Trigonal Mg2SbBr from first principles

This crystal was modelled from Mg2AsBr (R3m; itself made from ZnSe by substitution) by replacing As by Sb.

Method
Structure relaxed by PBE+D3(BJ) in the program VASP. Also run on that structure: the hybrid PBE0 (VASP). Relaxed separately: the machine-learned potential SevenNet-0+D3(BJ) and LDA (GPAW).

Computing times, on virtual CPUs of a shared server
Method | k-points | One run
PBE+D3(BJ) (VASP) | 8×8×8 | not given
LDA (GPAW) | 8×8×8 | 2.2 min on 2 CPUs
r2SCAN+rVV10 (VASP) | 8×8×8 | not given
PBE0 (VASP) | 4×4×4 | not given
SevenNet-0+D3(BJ) | n/a | under 1 s on 1 CPU
One run is the wall time to compute the 4-atom cell from scratch, at fixed geometry with those k-points, plus any analysis of its bands, orbitals and charges, which differs between methods.

A machine-learned potential finds that this structure, once disturbed, distorts and gains at least 199 meV per atom. The formation energy's elemental references include the Br2 molecule.

Structure
Trigonal, R3m (No. 160, hexagonal axes), with a = 4.691 Å, c = 19.858 Å
Mg 3a (0, 0, 0.0035), 3a (0, 0, 0.4812)
Sb 3a (0, 0, 0.1378)
Br 3a (0, 0, 0.6275)

Properties
Property | Method and value
Band gap (eV) | PBE+D3(BJ) gives 0.00, PBE0 gives 0.97, LDA gives 0.00
Formation energy (eV/atom) | PBE+D3(BJ) gives −0.564, SevenNet-0+D3(BJ) gives −0.674, LDA gives −0.658
Volume per atom (Å³) | PBE+D3(BJ) gives 31.53, SevenNet-0+D3(BJ) gives 31.04, LDA gives 30.69
Bulk modulus (GPa) | PBE+D3(BJ) gives 24, SevenNet-0+D3(BJ) gives 29
Highest TO phonon at Γ (cm⁻¹) | PBE+D3(BJ) gives 297, SevenNet-0+D3(BJ) gives 285

It has no band gap in PBE+D3(BJ).

Stability
At 0 K, PBE+D3(BJ) finds no imaginary vibration at the zone centre, though SevenNet-0+D3(BJ) finds a vibration that is very soft or unstable.